Relaxed structures: Sc5GaN6

The amount of Si in Sc5GaN6 was varied, by putting it in place of one N atom (site 3 of 4) in cells of 24 and 12 atoms. In each cell the atoms and the lattice relaxed.

Sc5GaN6 (P4/mmm), relaxed in LDA (CP2K):
{"group": "P4/mmm", "cell": {"a": 3.117, "c": 13.166}, "sites": [["Ga", "1a", 0, 0, 0], ["N", "1b", 0, 0, 0.5], ["N", "1c", 0.5, 0.5, 0], ["N", "2g", 0, 0, 0.1626], ["N", "2h", 0.5, 0.5, 0.3316], ["Sc", "1d", 0.5, 0.5, 0.5], ["Sc", "2g", 0, 0, 0.3314], ["Sc", "2h", 0.5, 0.5, 0.1616]]}

Si substituting for N (site 3 of 4) in Sc5GaN6 (P4/mmm), 8.33% Si, relaxed in r2SCAN (VASP):
24
Lattice="3.269 -3.2822 0.0003 3.269 3.2822 -0.0003 -3.269 -0.0012 13.4751" pbc="T T T"
Sc 1.632 1.688 1.901
N -0.001 -0.043 2.033
N 3.265 -0.043 2.033
Sc 1.632 -1.607 2.122
N 1.632 -1.655 4.448
Sc -0.007 -0.006 4.439
Sc 3.27 -0.006 4.439
Si 1.632 1.628 4.468
Sc 1.632 -1.644 6.769
N -0.003 -0.012 6.857
N 3.266 -0.012 6.857
Sc 1.632 1.638 6.989
N 1.632 -1.657 9.062
Sc -0.004 0.003 9.078
Sc 3.267 0.003 9.078
N 1.632 1.629 9.105
Sc 1.632 -1.607 11.272
N 0.001 -0.046 11.323
N 3.262 -0.046 11.323
Sc 1.632 1.677 11.346
Ga -0.013 -3.034 13.415
Ga 0.008 0.248 13.415
N -1.637 1.415 13.359
N 1.632 1.434 13.447

Si substituting for N (site 3 of 4) in Sc5GaN6 (P4/mmm), 8.33% Si, relaxed in PBEsol (VASP):
24
Lattice="3.237 -3.2467 0.0006 3.237 3.2467 -0.0006 -3.237 -0.0026 13.3938" pbc="T T T"
Sc 1.616 1.66 1.902
Sc 1.616 -1.598 2.139
N -0.001 -0.034 2.05
N 3.233 -0.034 2.05
N 1.616 -1.636 4.433
Sc -0.006 -0.007 4.429
Sc 3.237 -0.007 4.429
Si 1.616 1.611 4.437
Sc 1.616 -1.629 6.72
N -0.003 -0.012 6.8
N 3.234 -0.012 6.8
Sc 1.616 1.618 6.938
N 1.616 -1.638 8.999
Sc -0.004 0.001 9.012
Sc 3.235 0.001 9.012
N 1.616 1.611 9.036
Sc 1.616 -1.597 11.187
N 0.001 -0.041 11.237
N 3.231 -0.041 11.237
Sc 1.616 1.652 11.267
Ga -0.013 -3.032 13.338
Ga 0.008 0.215 13.338
N -1.621 1.428 13.278
N 1.616 1.445 13.372

Si substituting for N (site 3 of 4) in Sc5GaN6 (P4/mmm), 8.33% Si, relaxed in LDA (CP2K):
24
Lattice="3.2028 -3.2112 0.0004 3.2028 3.2112 -0.0004 -3.2028 -0.0015 13.2832" pbc="T T T"
Sc 1.599 1.634 1.894
N -0.001 -0.029 2.047
N 3.198 -0.029 2.047
Sc 1.599 -1.586 2.126
N 1.599 -1.618 4.395
Sc -0.005 -0.007 4.39
Sc 3.203 -0.007 4.39
Si 1.599 1.594 4.406
Sc 1.599 -1.611 6.66
N -0.003 -0.011 6.739
N 3.2 -0.011 6.739
Sc 1.599 1.601 6.878
N 1.599 -1.618 8.922
Sc -0.004 0 8.934
Sc 3.201 0 8.934
N 1.599 1.595 8.958
Sc 1.599 -1.585 11.092
N 0 -0.036 11.137
N 3.197 -0.036 11.137
Sc 1.599 1.628 11.171
Ga -0.013 -3.015 13.23
Ga 0.007 0.196 13.23
N -1.604 1.441 13.172
N 1.599 1.453 13.264

Si substituting for N (site 3 of 4) in Sc5GaN6 (P4/mmm), 16.7% Si, relaxed in r2SCAN (VASP):
12
Lattice="-3.1517 0 0 0 -3.1517 0 0 0 15.8622" pbc="T T T"
N 0 0 1.637
Sc -1.576 -1.576 1.794
Si -1.576 -1.576 4.758
Sc 0 0 6.314
N 0 0 8.505
Sc -1.576 -1.576 8.748
N -1.576 -1.576 10.856
Sc 0 0 11.018
N 0 0 13.155
Sc -1.576 -1.576 13.324
N -1.576 -1.576 15.406
Ga 0 0 15.519

Si substituting for N (site 3 of 4) in Sc5GaN6 (P4/mmm), 16.7% Si, relaxed in PBEsol (VASP):
12
Lattice="-3.1197 0 0 0 -3.1197 0 0 0 15.8296" pbc="T T T"
N 0 0 1.633
Sc -1.56 -1.56 1.767
Si -1.56 -1.56 4.727
Sc 0 0 6.34
N 0 0 8.514
Sc -1.56 -1.56 8.751
N -1.56 -1.56 10.849
Sc 0 0 10.994
N 0 0 13.122
Sc -1.56 -1.56 13.278
N -1.56 -1.56 15.368
Ga 0 0 15.465

Si substituting for N (site 3 of 4) in Sc5GaN6 (P4/mmm), 16.7% Si, relaxed in LDA (CP2K):
12
Lattice="-3.0913 0 0 0 -3.0913 0 0 0 15.6801" pbc="T T T"
N 0 0 1.626
Sc -1.546 -1.546 1.751
Si -1.546 -1.546 4.681
Sc 0 0 6.284
N 0 0 8.434
Sc -1.546 -1.546 8.671
N -1.546 -1.546 10.746
Sc 0 0 10.888
N 0 0 12.995
Sc -1.546 -1.546 13.148
N -1.546 -1.546 15.224
Ga 0 0 15.314
